PbCdTe2 (Pmn21)

The starting structure is that of PbSe (Pnma), with half of the Pb replaced by Cd and Se replaced by Te in one ordered arrangement.

Method
VASP relaxed the cell in PBE, with PBE PAW potentials (Cd, Te, Pb_d), a 450 eV cutoff, Gaussian smearing of 0.1 eV. A copy was also relaxed with the machine-learned potential PET-OMAD-S.

Computing times, on virtual CPUs of a shared server
Method | k-points | One run
PBE (VASP) | 9×3×9 | 2.2 min on 4 CPUs
PET-OMAD-S | n/a | under 1 s on 1 CPU
One run is the wall time to compute the 8-atom cell from scratch, at fixed geometry with those k-points, plus any analysis of its bands, orbitals and charges, which differs between methods.

Spin-orbit coupling is left out of the properties listed below, though the crystal holds Pb and Te.

Properties
Property | Method and value
Band gap (eV) | PBE gives 0.54
Formation energy (eV/atom) | PBE gives −0.342, PET-OMAD-S gives −0.297
Volume per atom (Å³) | PBE gives 34.83, PET-OMAD-S gives 31.06
Bulk modulus (GPa) | PET-OMAD-S gives 26

In PBE the gap is indirect; the valence edge is mainly Te p; the conduction edge is mainly Cd s, Pb p and Te p.

Stability
At 0 K, PET-OMAD-S finds a vibration that is very soft or unstable.

Structure
{"space_group": "Pmn21 (No. 31)", "abc_angstrom": [4.678, 12.159, 4.899], "angles": [90, 90, 90], "sites": [["Cd", "2a", 0, 0.8767, 0.3573], ["Te", "2a", 0, 0.1097, 0.1879], ["Te", "2a", 0, 0.6428, 0.1914], ["Pb", "2a", 0, 0.3669, 0.2634]]}